InCu7O4 (P2/m)

The starting structure is that of Cu2O (Pn-3m), with 1/8 of the Cu replaced by In in one ordered arrangement.

We optimised the atoms and lattice with plane-wave PBEsol in Quantum ESPRESSO, keeping the symmetry. For comparison we relaxed it with the machine-learned potential SevenNet-l3i5.

Computing times, on virtual CPUs of a shared server
Method | k-points | One run
PBEsol (Quantum ESPRESSO) | 8×6×5 | 4.3 min on 16 CPUs
TPSS (VASP) | 8×6×5 | not given
SevenNet-l3i5 | n/a | under 1 s on 1 CPU
One run is the wall time to compute the 12-atom cell from scratch, at fixed geometry with those k-points, plus any analysis of its bands, orbitals and charges, which differs between methods.

Property | PBEsol | SevenNet-l3i5
Formation energy (eV/atom) | −0.404 | −0.465
Volume per atom (Å³) | 13.66 | 13.76
Bulk modulus (GPa) | n/a | 64

It has no band gap in PBEsol.

At 0 K, SevenNet-l3i5 finds a vibration that is very soft or unstable.

data_InCu7O4
_symmetry_space_group_name_H-M 'P2/m'
_symmetry_Int_Tables_number 10
_cell_length_a 4.272
_cell_length_b 5.709
_cell_length_c 6.852
_cell_angle_alpha 90
_cell_angle_beta 101.2
_cell_angle_gamma 90
loop_
_atom_site_label
_atom_site_fract_x
_atom_site_fract_y
_atom_site_fract_z
O1 0.207 0.5 0.7674
O2 0.33 0 0.2286
Cu1 0.5 0.5 0
Cu2 0.0493 0.2497 0.2057
Cu3 0.5 0 0.5
Cu4 0.5 0 0
In1 0.5 0.5 0.5